Computed properties of Hf2V (P-3m1)

Hf2V was derived from Hf2Ta (P-3m1; itself made from Hf by substitution) by replacing Ta by V.

PBE: plane-wave DFT (GPAW), gave the structure
PET-OMat-S: machine-learned potential, relaxed for itself

Computing times, on virtual CPUs of a shared server
Method | k-points | One run
PBE (GPAW) | 14×14×3 | 2 min on 4 CPUs
PET-OMat-S | n/a | under 1 s on 1 CPU
One run is the wall time to compute the 6-atom cell from scratch, at fixed geometry with those k-points, plus any analysis of its bands, orbitals and charges, which differs between methods.

The density of states is a broadened average over interpolated bands, and can be 20% or more from the value at the Fermi level itself.

Formation energy (eV/atom): PBE gives 0.180, PET-OMat-S gives 0.179
Volume per atom (Å³): PBE gives 19.82, PET-OMat-S gives 19.70
Bulk modulus (GPa): PET-OMat-S gives 110
Density of states at E_F (states/eV per atom): PBE gives 1.04

It has no band gap in PBE, and the states at the Fermi level are mainly V d and Hf d.

At 0 K, PET-OMat-S finds no imaginary vibration in a supercell of 24 atoms. In PBE it is unstable against its elements.

The crystal is trigonal (P-3m1). Its primitive cell in POSCAR format:
Hf2V
1.0
3.1503 0 0
-1.5752 2.7283 0
0 0 13.835
Hf V
4 2
Direct
0.3333 0.6667 0.7807
0.6667 0.3333 0.2193
0.3333 0.6667 0.409
0.6667 0.3333 0.591
0.6667 0.3333 0.9396
0.3333 0.6667 0.0604